Relaxed structures: Sb4SSeTe4

Sheets with different numbers of (100) layers were taken from layered Sb4SSeTe4, stacked as in the bulk. Indices refer to the conventional cell of the ordered crystal (Cm). On the hexagonal axes of the simpler crystal in which S and Se aren't told apart, (100) is of the type {0001}. Each sheet stands free in vacuum, and its atoms and in-plane lattice relaxed.

A sheet of Sb4SSeTe4 (Cm), 1 layer, relaxed in PBE+D3(BJ) (VASP):
10
Lattice="7.1689 0 0 0 4.1369 0 0 0 20.2923" pbc="T T F"
Te 4.777 0 6.49
Te 1.202 2.068 6.488
Sb 5.985 2.068 8.248
Sb 2.386 0 8.289
Te 7.167 0 10.313
Te 3.593 2.068 10.287
Sb 1.218 2.068 12.31
Sb 4.731 0 12.363
S 2.404 0 13.613
Se 5.965 2.068 13.807

A sheet of Sb4SSeTe4 (Cm), 2 layers, relaxed in PBE+D3(BJ) (VASP):
20
Lattice="7.1868 0 0 0 4.1484 0 0 0 29.9564" pbc="T T F"
Te 1.197 2.074 6.448
Te 4.789 0 6.454
Sb 2.385 0 8.234
Sb 5.99 2.074 8.212
Te 3.599 2.074 10.234
Te -0.001 0 10.273
Sb 4.74 0 12.283
Sb 1.22 2.074 12.252
S 2.409 0 13.565
Se 5.979 2.074 13.754
Te 0.028 0 16.216
Te 3.556 2.074 16.199
Sb 4.797 0 17.926
Sb 1.185 2.074 18.044
Te 2.409 0 20.008
Te 5.971 2.074 20.023
Sb 0.024 0 22.003
Sb 3.54 2.074 22.094
S 1.206 2.074 23.315
Se 4.773 0 23.518
